Relaxed structures: MoCr3Al2C2

Biaxial strain was applied to MoCr3Al2C2 in the (10-10) plane. Positive strain is tensile. The atoms and the rest of the lattice relaxed, so that the only stress is the imposed one.

MoCr3Al2C2 (P3m1), relaxed in HSEsol:
{"group": "P3m1", "cell": {"a": 2.846, "c": 12.633}, "sites": [["Al", "1a", 0, 0, 0.6573], ["Al", "1b", "1/3", "2/3", 0.1738], ["C", "1c", "2/3", "1/3", 0.4151], ["C", "1c", "2/3", "1/3", 0.897], ["Cr", "1a", 0, 0, 0.3335], ["Cr", "1b", "1/3", "2/3", 0.4968], ["Cr", "1b", "1/3", "2/3", 0.8188], ["Mo", "1a", 0, 0, 0.998]]}

MoCr3Al2C2 (P3m1), -0.5% biaxial strain in the (10-10) plane, relaxed in r2SCAN:
{"group": "Cm", "cell": {"a": 4.992, "b": 2.86, "c": 12.802, "beta": 90.01}, "sites": [["Al", "2a", 0.0012, 0, 0.6573], ["Al", "2a", 0.332, 0, 0.1725], ["C", "2a", 0.1666, 0.5, 0.4146], ["C", "2a", 0.1668, 0.5, 0.8984], ["Cr", "2a", 0.3334, 0, 0.4963], ["Cr", "2a", 0.3338, 0, 0.8188], ["Cr", "2a", 0.4998, 0.5, 0.3328], ["Mo", "2a", 0.4997, 0.5, 0.9994]]}

MoCr3Al2C2 (P3m1), -0.5% biaxial strain in the (10-10) plane, relaxed in PBEsol:
{"group": "Cm", "cell": {"a": 4.975, "b": 2.85, "c": 12.749, "beta": 90.01}, "sites": [["Al", "2a", 0.0012, 0, 0.6574], ["Al", "2a", 0.332, 0, 0.1725], ["C", "2a", 0.1666, 0.5, 0.4145], ["C", "2a", 0.1668, 0.5, 0.8987], ["Cr", "2a", 0.3335, 0, 0.4959], ["Cr", "2a", 0.3338, 0, 0.819], ["Cr", "2a", 0.4998, 0.5, 0.3331], ["Mo", "2a", 0.4996, 0.5, 0.9991]]}

MoCr3Al2C2 (P3m1), -0.5% biaxial strain in the (10-10) plane, relaxed in HSE06:
{"group": "Cm", "cell": {"a": 4.975, "b": 2.85, "c": 12.636, "beta": 90.01}, "sites": [["Al", "2a", 0.0011, 0, 0.6575], ["Al", "2a", 0.3322, 0, 0.1734], ["C", "2a", 0.1667, 0.5, 0.4151], ["C", "2a", 0.1667, 0.5, 0.8972], ["Cr", "2a", 0.0001, 0, 0.3332], ["Cr", "2a", 0.3333, 0, 0.497], ["Cr", "2a", 0.3335, 0, 0.8188], ["Mo", "2a", 0.4997, 0.5, 0.9981]]}

MoCr3Al2C2 (P3m1), -0.5% biaxial strain in the (10-10) plane, relaxed in HSEsol:
{"group": "Cm", "cell": {"a": 4.943, "b": 2.832, "c": 12.571, "beta": 90.01}, "sites": [["Al", "2a", 0.0012, 0, 0.6573], ["Al", "2a", 0.3321, 0, 0.1738], ["C", "2a", 0.1667, 0.5, 0.4151], ["C", "2a", 0.1667, 0.5, 0.8969], ["Cr", "2a", 0.3333, 0, 0.4971], ["Cr", "2a", 0.3336, 0, 0.8185], ["Cr", "2a", 0.5, 0.5, 0.3333], ["Mo", "2a", 0.4997, 0.5, 0.9982]]}

MoCr3Al2C2 (P3m1), +0.5% biaxial strain in the (10-10) plane, relaxed in r2SCAN:
{"group": "Cm", "cell": {"a": 4.964, "b": 2.888, "c": 12.93, "beta": 90.01}, "sites": [["Al", "2a", 0.3346, 0, 0.8277], ["Al", "2a", 0.4989, 0.5, 0.3426], ["C", "2a", 0.1666, 0.5, 0.1015], ["C", "2a", 0.1667, 0.5, 0.5855], ["Cr", "2a", 0.0001, 0, 0.6667], ["Cr", "2a", 0.3329, 0, 0.1804], ["Cr", "2a", 0.3332, 0, 0.5043], ["Mo", "2a", 0.0003, 0, 0.001]]}

MoCr3Al2C2 (P3m1), +0.5% biaxial strain in the (10-10) plane, relaxed in PBEsol:
{"group": "Cm", "cell": {"a": 4.947, "b": 2.879, "c": 12.877, "beta": 90.01}, "sites": [["Al", "2a", 0.3346, 0, 0.8277], ["Al", "2a", 0.4989, 0.5, 0.3426], ["C", "2a", 0.1666, 0.5, 0.1011], ["C", "2a", 0.1667, 0.5, 0.5856], ["Cr", "2a", 0.0002, 0, 0.6665], ["Cr", "2a", 0.3329, 0, 0.1802], ["Cr", "2a", 0.3331, 0, 0.5047], ["Mo", "2a", 0.0003, 0, 0.0014]]}

MoCr3Al2C2 (P3m1), +0.5% biaxial strain in the (10-10) plane, relaxed in HSE06:
{"group": "Cm", "cell": {"a": 4.947, "b": 2.879, "c": 12.763, "beta": 90.01}, "sites": [["Al", "2a", 0.3344, 0, 0.8267], ["Al", "2a", 0.499, 0.5, 0.3425], ["C", "2a", 0.1666, 0.5, 0.1027], ["C", "2a", 0.1667, 0.5, 0.585], ["Cr", "2a", 0.3331, 0, 0.1805], ["Cr", "2a", 0.3334, 0, 0.5036], ["Cr", "2a", 0.5, 0.5, 0.6664], ["Mo", "2a", 0.0002, 0, 0.0024]]}

MoCr3Al2C2 (P3m1), +0.5% biaxial strain in the (10-10) plane, relaxed in HSEsol:
{"group": "Cm", "cell": {"a": 4.915, "b": 2.86, "c": 12.697, "beta": 90.01}, "sites": [["Al", "2a", 0.0011, 0, 0.6573], ["Al", "2a", 0.1655, 0.5, 0.1737], ["C", "2a", 0.3333, 0, 0.415], ["C", "2a", 0.3334, 0, 0.8971], ["Cr", "2a", 0.1667, 0.5, 0.4965], ["Cr", "2a", 0.1669, 0.5, 0.8192], ["Cr", "2a", 0.5, 0.5, 0.3337], ["Mo", "2a", 0.4997, 0.5, 0.9978]]}

MoCr3Al2C2 (P3m1), +1% biaxial strain in the (10-10) plane, relaxed in r2SCAN:
{"group": "Cm", "cell": {"a": 4.951, "b": 2.903, "c": 12.995, "beta": 90.02}, "sites": [["Al", "2a", 0.3358, 0, 0.8278], ["Al", "2a", 0.4978, 0.5, 0.3426], ["C", "2a", 0.1665, 0.5, 0.1014], ["C", "2a", 0.1667, 0.5, 0.5855], ["Cr", "2a", 0.0003, 0, 0.6665], ["Cr", "2a", 0.3326, 0, 0.1801], ["Cr", "2a", 0.3332, 0, 0.5047], ["Mo", "2a", 0.0005, 0, 0.0013]]}

MoCr3Al2C2 (P3m1), +1% biaxial strain in the (10-10) plane, relaxed in PBEsol:
{"group": "Cm", "cell": {"a": 4.934, "b": 2.893, "c": 12.941, "beta": 90.02}, "sites": [["Al", "2a", 0.0022, 0, 0.6575], ["Al", "2a", 0.1642, 0.5, 0.1722], ["C", "2a", 0.3333, 0, 0.4144], ["C", "2a", 0.3335, 0, 0.8989], ["Cr", "2a", 0.167, 0.5, 0.495], ["Cr", "2a", 0.1676, 0.5, 0.8201], ["Cr", "2a", 0.4995, 0.5, 0.3337], ["Mo", "2a", 0.4994, 0.5, 0.9983]]}

MoCr3Al2C2 (P3m1), +1% biaxial strain in the (10-10) plane, relaxed in HSE06:
{"group": "Cm", "cell": {"a": 4.934, "b": 2.893, "c": 12.826, "beta": 90.02}, "sites": [["Al", "2a", 0.002, 0, 0.6575], ["Al", "2a", 0.1646, 0.5, 0.1732], ["C", "2a", 0.3333, 0, 0.4149], ["C", "2a", 0.3334, 0, 0.8974], ["Cr", "2a", 0, 0, 0.3338], ["Cr", "2a", 0.1667, 0.5, 0.4961], ["Cr", "2a", 0.167, 0.5, 0.8198], ["Mo", "2a", 0.4995, 0.5, 0.9974]]}

MoCr3Al2C2 (P3m1), +1% biaxial strain in the (10-10) plane, relaxed in HSEsol:
{"group": "Cm", "cell": {"a": 4.902, "b": 2.874, "c": 12.76, "beta": 90.02}, "sites": [["Al", "2a", 0.0022, 0, 0.6573], ["Al", "2a", 0.1644, 0.5, 0.1737], ["C", "2a", 0.3333, 0, 0.415], ["C", "2a", 0.3334, 0, 0.8972], ["Cr", "2a", 0.1667, 0.5, 0.4961], ["Cr", "2a", 0.1671, 0.5, 0.8195], ["Cr", "2a", 0.5, 0.5, 0.3339], ["Mo", "2a", 0.4995, 0.5, 0.9975]]}

MoCr3Al2C2 (P3m1), +1% biaxial strain in the (10-10) plane, other dimensions held, relaxed in r2SCAN:
{"group": "Cm", "cell": {"a": 4.978, "b": 2.903, "c": 12.995, "beta": 90.0}, "sites": [["Al", "2a", 0.3349, 0, 0.8278], ["Al", "2a", 0.4987, 0.5, 0.3426], ["C", "2a", 0.1665, 0.5, 0.1014], ["C", "2a", 0.1667, 0.5, 0.5856], ["Cr", "2a", 0.0001, 0, 0.6664], ["Cr", "2a", 0.3328, 0, 0.1798], ["Cr", "2a", 0.3333, 0, 0.5049], ["Mo", "2a", 0.0003, 0, 0.0015]]}

MoCr3Al2C2 (P3m1), +1% biaxial strain in the (10-10) plane, other dimensions held, relaxed in PBEsol:
{"group": "Cm", "cell": {"a": 4.961, "b": 2.893, "c": 12.941, "beta": 90.0}, "sites": [["Al", "2a", 0.0014, 0, 0.6575], ["Al", "2a", 0.1651, 0.5, 0.1721], ["C", "2a", 0.3333, 0, 0.4144], ["C", "2a", 0.3335, 0, 0.899], ["Cr", "2a", 0.1668, 0.5, 0.4948], ["Cr", "2a", 0.1673, 0.5, 0.8204], ["Cr", "2a", 0.4997, 0.5, 0.3339], ["Mo", "2a", 0.4996, 0.5, 0.9981]]}

MoCr3Al2C2 (P3m1), +1% biaxial strain in the (10-10) plane, other dimensions held, relaxed in HSE06:
{"group": "Cm", "cell": {"a": 4.961, "b": 2.893, "c": 12.826, "beta": 90.0}, "sites": [["Al", "2a", 0.0013, 0, 0.6575], ["Al", "2a", 0.1653, 0.5, 0.1731], ["C", "2a", 0.3333, 0, 0.4149], ["C", "2a", 0.3334, 0, 0.8975], ["Cr", "2a", 0.0001, 0, 0.3339], ["Cr", "2a", 0.1666, 0.5, 0.496], ["Cr", "2a", 0.167, 0.5, 0.82], ["Mo", "2a", 0.4997, 0.5, 0.9972]]}

MoCr3Al2C2 (P3m1), +1% biaxial strain in the (10-10) plane, other dimensions held, relaxed in HSEsol:
{"group": "Cm", "cell": {"a": 4.929, "b": 2.874, "c": 12.76, "beta": 90.0}, "sites": [["Al", "2a", 0.0014, 0, 0.6573], ["Al", "2a", 0.1652, 0.5, 0.1736], ["C", "2a", 0.3333, 0, 0.415], ["C", "2a", 0.3335, 0, 0.8972], ["Cr", "2a", 0.1666, 0.5, 0.496], ["Cr", "2a", 0.1671, 0.5, 0.8197], ["Cr", "2a", 0.5, 0.5, 0.334], ["Mo", "2a", 0.4996, 0.5, 0.9973]]}
